Relaxed structures: LaPdSn

In LaPdSn, every La atom was replaced by Y, Pr, Er or Lu. Each began in the structure of LaPdSn, and the atoms and the lattice relaxed within its symmetry.

LaPdSn (P-62m), relaxed in PBEsol (our DFT code):
{"group": "P-62m", "cell": {"a": 7.594, "c": 4.177}, "sites": [["La", "3f", 0, 0.5843, 0], ["Pd", "1a", 0, 0, 0], ["Pd", "2d", "1/3", "2/3", 0.5], ["Sn", "3g", 0, 0.2477, 0.5]]}

LaPdSn (P-62m), relaxed in vdW-DF-cx (SIESTA):
{"group": "P-62m", "cell": {"a": 7.649, "c": 4.191}, "sites": [["La", "3f", 0, 0.5852, 0], ["Pd", "1a", 0, 0, 0], ["Pd", "2d", "1/3", "2/3", 0.5], ["Sn", "3g", 0, 0.249, 0.5]]}

YPdSn (P-62m), relaxed in PBEsol (our DFT code):
{"group": "P-62m", "cell": {"a": 7.449, "c": 3.954}, "sites": [["Pd", "1a", 0, 0, 0], ["Pd", "2d", "1/3", "2/3", 0.5], ["Sn", "3g", 0, 0.2584, 0.5], ["Y", "3f", 0, 0.5931, 0]]}

YPdSn (P-62m), relaxed in vdW-DF-cx (SIESTA):
{"group": "P-62m", "cell": {"a": 7.524, "c": 3.929}, "sites": [["Pd", "1a", 0, 0, 0], ["Pd", "2d", "1/3", "2/3", 0.5], ["Sn", "3g", 0, 0.2602, 0.5], ["Y", "3f", 0, 0.5946, 0]]}

PrPdSn (P-62m), spin-polarized, relaxed in PBEsol (our DFT code):
{"group": "P-62m", "cell": {"a": 7.497, "c": 4.097}, "sites": [["Pd", "1a", 0, 0, 0], ["Pd", "2d", "1/3", "2/3", 0.5], ["Pr", "3f", 0, 0.5823, 0], ["Sn", "3g", 0, 0.2506, 0.5]]}

PrPdSn (P-62m), spin-polarized, relaxed in r2SCAN (our DFT code):
{"group": "P-62m", "cell": {"a": 7.609, "c": 4.17}, "sites": [["Pd", "1a", 0, 0, 0], ["Pd", "2d", "1/3", "2/3", 0.5], ["Pr", "3f", 0, 0.5824, 0], ["Sn", "3g", 0, 0.2485, 0.5]]}

ErPdSn (P-62m), spin-polarized, relaxed in PBEsol (our DFT code):
{"group": "P-62m", "cell": {"a": 7.534, "c": 3.86}, "sites": [["Er", "3f", 0, 0.5946, 0], ["Pd", "1a", 0, 0, 0], ["Pd", "2d", "1/3", "2/3", 0.5], ["Sn", "3g", 0, 0.2615, 0.5]]}

ErPdSn (P-62m), spin-polarized, relaxed in r2SCAN (our DFT code):
{"group": "P-62m", "cell": {"a": 7.579, "c": 3.881}, "sites": [["Er", "3f", 0, 0.5959, 0], ["Pd", "1a", 0, 0, 0], ["Pd", "2d", "1/3", "2/3", 0.5], ["Sn", "3g", 0, 0.2617, 0.5]]}

LuPdSn (P-62m), relaxed in PBEsol (our DFT code):
{"group": "P-62m", "cell": {"a": 7.453, "c": 3.802}, "sites": [["Lu", "3f", 0, 0.5972, 0], ["Pd", "1a", 0, 0, 0], ["Pd", "2d", "1/3", "2/3", 0.5], ["Sn", "3g", 0, 0.2638, 0.5]]}

LuPdSn (P-62m), relaxed in r2SCAN (our DFT code):
{"group": "P-62m", "cell": {"a": 7.503, "c": 3.84}, "sites": [["Lu", "3f", 0, 0.5978, 0], ["Pd", "1a", 0, 0, 0], ["Pd", "2d", "1/3", "2/3", 0.5], ["Sn", "3g", 0, 0.2638, 0.5]]}

YPdSn (P-62m), held on the lattice of LaPdSn, relaxed in PBEsol (our DFT code):
{"group": "P-62m", "cell": {"a": 7.594, "c": 4.177}, "sites": [["Pd", "1a", 0, 0, 0], ["Pd", "2d", "1/3", "2/3", 0.5], ["Sn", "3g", 0, 0.2573, 0.5], ["Y", "3f", 0, 0.5933, 0]]}

YPdSn (P-62m), held on the lattice of LaPdSn, relaxed in r2SCAN (our DFT code):
{"group": "P-62m", "cell": {"a": 7.701, "c": 4.214}, "sites": [["Pd", "1a", 0, 0, 0], ["Pd", "2d", "1/3", "2/3", 0.5], ["Sn", "3g", 0, 0.2578, 0.5], ["Y", "3f", 0, 0.5954, 0]]}
